Relaxed structures: Au3AgZn4

Shear strain was applied to Au3AgZn4 between [0001] and [11-20]. The strain is the decrease of the right angle between them, in hundredths of a radian. Indices refer to the conventional cell of the ordered crystal (R-3m). On the cubic axes of the simpler crystal in which Ag and Au aren't told apart, [0001] is of the type <111> and [11-20] is of the type <110>. Only the atoms relaxed in the strained cells.

Au3AgZn4 (R-3m), relaxed in HSE03:
{"group": "R-3m", "cell": {"a": 4.488, "c": 21.951}, "sites": [["Ag", "3a", 0, 0, 0], ["Au", "3b", 0, 0, 0.5], ["Au", "6c", 0, 0, 0.2534], ["Zn", "6c", 0, 0, 0.1271], ["Zn", "6c", 0, 0, 0.3771]]}

Au3AgZn4 (R-3m), relaxed in HSE06:
{"group": "R-3m", "cell": {"a": 4.484, "c": 21.929}, "sites": [["Ag", "3a", 0, 0, 0], ["Au", "3b", 0, 0, 0.5], ["Au", "6c", 0, 0, 0.2533], ["Zn", "6c", 0, 0, 0.1271], ["Zn", "6c", 0, 0, 0.3771]]}

Au3AgZn4 (R-3m), +1.12% shear strain between [0001] and [11-20], relaxed in r2SCAN:
{"group": "P-1", "cell": {"a": 4.449, "b": 4.449, "c": 7.69, "alpha": 89.7, "beta": 73.5, "gamma": 60.0}, "sites": [["Ag", "1a", 0, 0, 0], ["Au", "1g", 0, 0.5, 0.5], ["Au", "2i", 0.4898, 0.256, 0.7627], ["Zn", "2i", 0.2466, 0.3761, 0.1316], ["Zn", "2i", 0.2539, 0.8733, 0.6184]]}

Au3AgZn4 (R-3m), +1.12% shear strain between [0001] and [11-20], relaxed in PBEsol:
{"group": "P-1", "cell": {"a": 4.419, "b": 4.419, "c": 7.635, "alpha": 89.7, "beta": 73.49, "gamma": 60.0}, "sites": [["Ag", "1a", 0, 0, 0], ["Au", "1g", 0, 0.5, 0.5], ["Au", "2i", 0.4922, 0.2545, 0.7601], ["Zn", "2i", 0.2473, 0.376, 0.1298], ["Zn", "2i", 0.2529, 0.8737, 0.6201]]}

Au3AgZn4 (R-3m), +1.12% shear strain between [0001] and [11-20], relaxed in HSE03:
{"group": "P-1", "cell": {"a": 4.489, "b": 4.489, "c": 7.738, "alpha": 73.46, "beta": 89.7, "gamma": 60.0}, "sites": [["Ag", "1a", 0, 0, 0], ["Au", "1f", 0.5, 0, 0.5], ["Au", "2i", 0.255, 0.4915, 0.7604], ["Zn", "2i", 0.1267, 0.7462, 0.3813], ["Zn", "2i", 0.3763, 0.2466, 0.1314]]}

Au3AgZn4 (R-3m), +1.12% shear strain between [0001] and [11-20], relaxed in HSE06:
{"group": "P-1", "cell": {"a": 4.484, "b": 4.484, "c": 7.73, "alpha": 89.7, "beta": 73.46, "gamma": 60.0}, "sites": [["Ag", "1a", 0, 0, 0], ["Au", "1g", 0, 0.5, 0.5], ["Au", "2i", 0.4918, 0.2548, 0.7601], ["Zn", "2i", 0.2466, 0.3763, 0.1312], ["Zn", "2i", 0.2538, 0.8733, 0.6188]]}

Au3AgZn4 (R-3m), +2.25% shear strain between [0001] and [11-20], relaxed in r2SCAN:
{"group": "P-1", "cell": {"a": 4.449, "b": 4.449, "c": 7.666, "alpha": 89.39, "beta": 73.77, "gamma": 60.0}, "sites": [["Ag", "1a", 0, 0, 0], ["Au", "1g", 0, 0.5, 0.5], ["Au", "2i", 0.4879, 0.2576, 0.7627], ["Zn", "2i", 0.2477, 0.3751, 0.1316], ["Zn", "2i", 0.2534, 0.8738, 0.6184]]}

Au3AgZn4 (R-3m), +2.25% shear strain between [0001] and [11-20], relaxed in PBEsol:
{"group": "P-1", "cell": {"a": 4.419, "b": 4.419, "c": 7.611, "alpha": 89.39, "beta": 73.76, "gamma": 60.0}, "sites": [["Ag", "1a", 0, 0, 0], ["Au", "1g", 0, 0.5, 0.5], ["Au", "2i", 0.491, 0.2556, 0.7601], ["Zn", "2i", 0.2479, 0.3754, 0.1299], ["Zn", "2i", 0.2526, 0.874, 0.6201]]}

Au3AgZn4 (R-3m), +2.25% shear strain between [0001] and [11-20], relaxed in HSE03:
{"group": "P-1", "cell": {"a": 4.489, "b": 4.489, "c": 7.715, "alpha": 73.72, "beta": 89.39, "gamma": 60.0}, "sites": [["Ag", "1a", 0, 0, 0], ["Au", "1f", 0.5, 0, 0.5], ["Au", "2i", 0.2565, 0.4899, 0.7604], ["Zn", "2i", 0.1264, 0.7465, 0.3813], ["Zn", "2i", 0.3754, 0.2474, 0.1315]]}

Au3AgZn4 (R-3m), +2.25% shear strain between [0001] and [11-20], relaxed in HSE06:
{"group": "P-1", "cell": {"a": 4.484, "b": 4.484, "c": 7.707, "alpha": 89.39, "beta": 73.73, "gamma": 60.0}, "sites": [["Ag", "1a", 0, 0, 0], ["Au", "1g", 0, 0.5, 0.5], ["Au", "2i", 0.4902, 0.2564, 0.7601], ["Zn", "2i", 0.2475, 0.3754, 0.1313], ["Zn", "2i", 0.2534, 0.8736, 0.6188]]}

Au3AgZn4 (R-3m), +3.38% shear strain between [0001] and [11-20], relaxed in r2SCAN:
{"group": "P-1", "cell": {"a": 4.449, "b": 4.449, "c": 7.643, "alpha": 89.08, "beta": 74.04, "gamma": 60.01}, "sites": [["Ag", "1a", 0, 0, 0], ["Au", "1g", 0, 0.5, 0.5], ["Au", "2i", 0.486, 0.2592, 0.7628], ["Zn", "2i", 0.2489, 0.3742, 0.1317], ["Zn", "2i", 0.253, 0.8741, 0.6183]]}

Au3AgZn4 (R-3m), +3.38% shear strain between [0001] and [11-20], relaxed in PBEsol:
{"group": "P-1", "cell": {"a": 4.42, "b": 4.42, "c": 7.588, "alpha": 89.08, "beta": 74.03, "gamma": 60.01}, "sites": [["Ag", "1a", 0, 0, 0], ["Au", "1g", 0, 0.5, 0.5], ["Au", "2i", 0.4896, 0.2567, 0.7602], ["Zn", "2i", 0.2487, 0.3748, 0.1299], ["Zn", "2i", 0.2523, 0.8743, 0.62]]}

Au3AgZn4 (R-3m), +3.38% shear strain between [0001] and [11-20], relaxed in HSE03:
{"group": "P-1", "cell": {"a": 4.489, "b": 4.489, "c": 7.691, "alpha": 73.99, "beta": 89.08, "gamma": 60.01}, "sites": [["Ag", "1a", 0, 0, 0], ["Au", "1f", 0.5, 0, 0.5], ["Au", "2i", 0.258, 0.4883, 0.7605], ["Zn", "2i", 0.1261, 0.7468, 0.3814], ["Zn", "2i", 0.3746, 0.2483, 0.1315]]}

Au3AgZn4 (R-3m), +3.38% shear strain between [0001] and [11-20], relaxed in HSE06:
{"group": "P-1", "cell": {"a": 4.484, "b": 4.484, "c": 7.683, "alpha": 89.08, "beta": 73.99, "gamma": 60.01}, "sites": [["Ag", "1a", 0, 0, 0], ["Au", "1g", 0, 0.5, 0.5], ["Au", "2i", 0.4885, 0.2579, 0.7602], ["Zn", "2i", 0.2484, 0.3746, 0.1314], ["Zn", "2i", 0.2532, 0.874, 0.6187]]}
